Relaxed structures: Hf2Te3S3

The amount of Se in a sheet of Hf2Te3S3 was varied, by putting it in place of one S atom (next to 2 Hf and 2 Te) in cells of 32 and 16 atoms. In each cell the atoms and the in-plane lattice relaxed.

A sheet of Hf2Te3S3, relaxed in PBE:
8
Lattice="0 5.4575 0 -3.7673 0 0 0 0 19.7705" pbc="T T F"
Te 0 0.082 6.464
S 0 2.744 6.894
Hf -1.884 1.547 8.178
S -1.884 4.041 9.467
Te 0 1.331 10.374
Hf 0 4.055 11.353
S -1.884 5.222 12.77
Te -1.884 2.808 13.313

Se substituting for S (next to 2 Hf and 2 Te) in a sheet of Hf2Te3S3, 8.33% Se, relaxed in PBE:
32
Lattice="-7.5806 -5.5399 0 7.5806 -5.5399 0 0 0 19.7705" pbc="T T F"
Te -3.768 -5.167 6.359
Te 3.768 -5.167 6.359
Te 0 -11.011 6.524
Te 0 -5.36 6.498
Se 0 -8.223 6.798
S -3.759 -8.28 6.935
S 3.759 -8.28 6.935
S 0 -2.673 6.906
Hf -1.891 -9.525 8.244
Hf 1.891 -9.525 8.244
Hf -1.872 -3.86 8.2
Hf 1.872 -3.86 8.2
S -1.893 -7.079 9.498
S 1.893 -7.079 9.498
S -1.904 -1.445 9.464
S 1.904 -1.445 9.464
Te 0 -9.78 10.407
Te -3.757 -4.246 10.377
Te 0 -4.234 10.375
Te 3.757 -4.246 10.377
Hf -3.778 -7.023 11.344
Hf 0 -7.026 11.348
Hf 3.778 -7.023 11.344
Hf 0 -1.47 11.344
S -5.685 -5.843 12.75
S 5.685 -5.843 12.75
S -1.896 -5.852 12.763
S 1.896 -5.852 12.763
Te -1.895 -8.261 13.301
Te 1.895 -8.261 13.301
Te -1.896 -2.708 13.292
Te 1.896 -2.708 13.292

Se substituting for S (next to 2 Hf and 2 Te) in a sheet of Hf2Te3S3, 16.7% Se, relaxed in PBE:
16
Lattice="-3.7765 5.5155 0 -3.7765 -5.5155 0 0 0 19.7705" pbc="T T F"
Te -3.776 0.181 6.42
Te -3.776 -5.464 6.516
Se -3.776 -2.676 6.754
S -3.776 2.802 6.951
Hf -5.653 1.564 8.199
Hf -1.9 1.564 8.199
S -5.658 -1.455 9.479
S -1.895 -1.455 9.479
Te -3.776 -4.182 10.383
Te -3.776 1.327 10.397
Hf -3.776 4.083 11.343
Hf -3.776 -1.436 11.354
S -5.669 -0.266 12.77
S -1.884 -0.266 12.77
Te -5.667 -2.676 13.307
Te -1.886 -2.676 13.307
